Relaxed structures: Nb2MoWSe8

Biaxial strain was applied to Nb2MoWSe8 in the (001) plane. Positive strain is tensile. Indices refer to the conventional cell of the ordered crystal (Pm). On the hexagonal axes of the simpler crystal in which W and Mo aren't told apart, (001) is of the type {0001}. The atoms and the rest of the lattice relaxed, so that the only stress is the imposed one.

Nb2MoWSe8 (Pm), relaxed in r2SCAN+D3(BJ) (VASP):
{"group": "Pm", "cell": {"a": 5.863, "b": 3.383, "c": 12.937, "beta": 98.66}, "sites": [["Mo", "1a", 0.3325, 0, 0], ["Nb", "1a", 0.8413, 0, 0.5005], ["Nb", "1b", 0.3251, 0.5, 0.5005], ["Se", "1a", 0.1235, 0, 0.3667], ["Se", "1a", 0.2124, 0, 0.6339], ["Se", "1a", 0.6251, 0, 0.8726], ["Se", "1a", 0.7096, 0, 0.1273], ["Se", "1b", 0.1238, 0.5, 0.8723], ["Se", "1b", 0.2088, 0.5, 0.1275], ["Se", "1b", 0.6222, 0.5, 0.3707], ["Se", "1b", 0.7085, 0.5, 0.63], ["W", "1b", 0.8347, 0.5, 0]]}

Nb2MoWSe8 (Pm), -2% biaxial strain in the (001) plane, relaxed in r2SCAN+D3(BJ) (VASP) (doubtful: the cell's symmetry or starting geometry may have kept it from a lower structure):
{"group": "Pm", "cell": {"a": 5.743, "b": 3.316, "c": 13.054, "beta": 98.41}, "sites": [["Mo", "1a", 0.3322, 0, 0.9996], ["Nb", "1a", 0.8338, 0, 0.5009], ["Nb", "1b", 0.3331, 0.5, 0.5009], ["Se", "1a", 0.1228, 0, 0.3682], ["Se", "1a", 0.2111, 0, 0.6332], ["Se", "1a", 0.6242, 0, 0.8717], ["Se", "1a", 0.7093, 0, 0.1274], ["Se", "1b", 0.1237, 0.5, 0.8714], ["Se", "1b", 0.209, 0.5, 0.1276], ["Se", "1b", 0.6229, 0.5, 0.3684], ["Se", "1b", 0.7109, 0.5, 0.6331], ["W", "1b", 0.8344, 0.5, 0.9996]]}

Nb2MoWSe8 (Pm), -2% biaxial strain in the (001) plane, relaxed in rev-vdW-DF2 (VASP):
{"group": "Pm", "cell": {"a": 5.738, "b": 3.313, "c": 13.058, "beta": 98.44}, "sites": [["Mo", "1a", 0.3323, 0, 0.9995], ["Nb", "1a", 0.8338, 0, 0.501], ["Nb", "1b", 0.3335, 0.5, 0.5009], ["Se", "1a", 0.122, 0, 0.3664], ["Se", "1a", 0.2118, 0, 0.6351], ["Se", "1a", 0.6231, 0, 0.8699], ["Se", "1a", 0.7096, 0, 0.1291], ["Se", "1b", 0.1233, 0.5, 0.8697], ["Se", "1b", 0.21, 0.5, 0.1292], ["Se", "1b", 0.6221, 0.5, 0.3666], ["Se", "1b", 0.7117, 0.5, 0.6351], ["W", "1b", 0.8342, 0.5, 0.9996]]}

Nb2MoWSe8 (Pm), -1% biaxial strain in the (001) plane, relaxed in r2SCAN+D3(BJ) (VASP):
{"group": "Pm", "cell": {"a": 5.802, "b": 3.35, "c": 12.991, "beta": 98.52}, "sites": [["Mo", "1a", 0.3325, 0, 0.9997], ["Nb", "1a", 0.8412, 0, 0.5007], ["Nb", "1b", 0.325, 0.5, 0.5007], ["Se", "1a", 0.1234, 0, 0.3665], ["Se", "1a", 0.2124, 0, 0.6346], ["Se", "1a", 0.6249, 0, 0.8721], ["Se", "1a", 0.7094, 0, 0.1274], ["Se", "1b", 0.1239, 0.5, 0.8719], ["Se", "1b", 0.2089, 0.5, 0.1275], ["Se", "1b", 0.6223, 0.5, 0.3706], ["Se", "1b", 0.7087, 0.5, 0.6306], ["W", "1b", 0.8346, 0.5, 0.9998]]}

Nb2MoWSe8 (Pm), -1% biaxial strain in the (001) plane, relaxed in rev-vdW-DF2 (VASP):
{"group": "Pm", "cell": {"a": 5.797, "b": 3.347, "c": 12.976, "beta": 98.54}, "sites": [["Mo", "1a", 0.3323, 0, 0.9997], ["Nb", "1a", 0.8337, 0, 0.5008], ["Nb", "1b", 0.3333, 0.5, 0.5008], ["Se", "1a", 0.1223, 0, 0.3664], ["Se", "1a", 0.2115, 0, 0.6348], ["Se", "1a", 0.6235, 0, 0.8701], ["Se", "1a", 0.7096, 0, 0.1291], ["Se", "1b", 0.1234, 0.5, 0.8699], ["Se", "1b", 0.2096, 0.5, 0.1292], ["Se", "1b", 0.6223, 0.5, 0.3667], ["Se", "1b", 0.7114, 0.5, 0.6347], ["W", "1b", 0.8343, 0.5, 0.9997]]}

Nb2MoWSe8 (Pm), +1% biaxial strain in the (001) plane, relaxed in r2SCAN+D3(BJ) (VASP):
{"group": "Pm", "cell": {"a": 5.919, "b": 3.417, "c": 12.867, "beta": 98.79}, "sites": [["Mo", "1a", 0.3324, 0, 0], ["Nb", "1a", 0.8416, 0, 0.5005], ["Nb", "1b", 0.3247, 0.5, 0.5006], ["Se", "1a", 0.1236, 0, 0.3668], ["Se", "1a", 0.2124, 0, 0.6338], ["Se", "1a", 0.6254, 0, 0.8727], ["Se", "1a", 0.7097, 0, 0.1272], ["Se", "1b", 0.1237, 0.5, 0.8725], ["Se", "1b", 0.2085, 0.5, 0.1273], ["Se", "1b", 0.6222, 0.5, 0.3709], ["Se", "1b", 0.7082, 0.5, 0.6298], ["W", "1b", 0.8348, 0.5, 0]]}

Nb2MoWSe8 (Pm), +1% biaxial strain in the (001) plane, relaxed in rev-vdW-DF2 (VASP):
{"group": "Pm", "cell": {"a": 5.914, "b": 3.414, "c": 12.833, "beta": 98.8}, "sites": [["Mo", "1a", 0.3323, 0, 0.9999], ["Nb", "1a", 0.8337, 0, 0.5006], ["Nb", "1b", 0.3329, 0.5, 0.5006], ["Se", "1a", 0.1224, 0, 0.3667], ["Se", "1a", 0.2112, 0, 0.634], ["Se", "1a", 0.6241, 0, 0.8707], ["Se", "1a", 0.7099, 0, 0.129], ["Se", "1b", 0.1234, 0.5, 0.8704], ["Se", "1b", 0.2093, 0.5, 0.1292], ["Se", "1b", 0.6224, 0.5, 0.367], ["Se", "1b", 0.7111, 0.5, 0.6339], ["W", "1b", 0.8345, 0.5, 0]]}

Nb2MoWSe8 (Pm), +2% biaxial strain in the (001) plane, relaxed in r2SCAN+D3(BJ) (VASP) (doubtful: the cell's symmetry or starting geometry may have kept it from a lower structure):
{"group": "Pm", "cell": {"a": 5.978, "b": 3.451, "c": 12.82, "beta": 98.92}, "sites": [["Mo", "1a", 0.3322, 0, 0.9999], ["Nb", "1a", 0.8345, 0, 0.5005], ["Nb", "1b", 0.3319, 0.5, 0.5006], ["Se", "1a", 0.1233, 0, 0.3689], ["Se", "1a", 0.2107, 0, 0.6317], ["Se", "1a", 0.6255, 0, 0.8731], ["Se", "1a", 0.7099, 0, 0.1268], ["Se", "1b", 0.1234, 0.5, 0.8727], ["Se", "1b", 0.2081, 0.5, 0.127], ["Se", "1b", 0.623, 0.5, 0.3695], ["Se", "1b", 0.71, 0.5, 0.6311], ["W", "1b", 0.8348, 0.5, 0]]}

Nb2MoWSe8 (Pm), +2% biaxial strain in the (001) plane, relaxed in rev-vdW-DF2 (VASP):
{"group": "Pm", "cell": {"a": 5.972, "b": 3.448, "c": 12.751, "beta": 98.95}, "sites": [["Mo", "1a", 0.3324, 0, 0.0001], ["Nb", "1a", 0.8333, 0, 0.5005], ["Nb", "1b", 0.3331, 0.5, 0.5005], ["Se", "1a", 0.1223, 0, 0.3667], ["Se", "1a", 0.211, 0, 0.6336], ["Se", "1a", 0.6244, 0, 0.8708], ["Se", "1a", 0.7102, 0, 0.1292], ["Se", "1b", 0.1233, 0.5, 0.8706], ["Se", "1b", 0.2092, 0.5, 0.1293], ["Se", "1b", 0.6223, 0.5, 0.3669], ["Se", "1b", 0.711, 0.5, 0.6336], ["W", "1b", 0.8347, 0.5, 0.0002]]}

Nb2MoWSe8 (Pm), +2% biaxial strain in the (001) plane, other dimensions held, relaxed in r2SCAN+D3(BJ) (VASP) (doubtful: the cell's symmetry or starting geometry may have kept it from a lower structure):
{"group": "Pm", "cell": {"a": 5.978, "b": 3.451, "c": 12.943, "beta": 98.82}, "sites": [["Mo", "1a", 0.3321, 0, 0.9999], ["Nb", "1a", 0.8336, 0, 0.5006], ["Nb", "1b", 0.3328, 0.5, 0.5006], ["Se", "1a", 0.1237, 0, 0.3703], ["Se", "1a", 0.2101, 0, 0.6305], ["Se", "1a", 0.6259, 0, 0.8742], ["Se", "1a", 0.7094, 0, 0.1256], ["Se", "1b", 0.1239, 0.5, 0.8738], ["Se", "1b", 0.2076, 0.5, 0.1259], ["Se", "1b", 0.6236, 0.5, 0.3705], ["Se", "1b", 0.7099, 0.5, 0.6303], ["W", "1b", 0.8348, 0.5, 0]]}

Nb2MoWSe8 (Pm), +2% biaxial strain in the (001) plane, other dimensions held, relaxed in rev-vdW-DF2 (VASP):
{"group": "Pm", "cell": {"a": 5.972, "b": 3.448, "c": 12.911, "beta": 98.83}, "sites": [["Mo", "1a", 0.3323, 0, 0], ["Nb", "1a", 0.8333, 0, 0.5006], ["Nb", "1b", 0.3332, 0.5, 0.5005], ["Se", "1a", 0.1229, 0, 0.3683], ["Se", "1a", 0.2106, 0, 0.6323], ["Se", "1a", 0.6248, 0, 0.8722], ["Se", "1a", 0.7097, 0, 0.1276], ["Se", "1b", 0.1237, 0.5, 0.872], ["Se", "1b", 0.2086, 0.5, 0.1278], ["Se", "1b", 0.6229, 0.5, 0.3684], ["Se", "1b", 0.7106, 0.5, 0.6322], ["W", "1b", 0.8346, 0.5, 0]]}
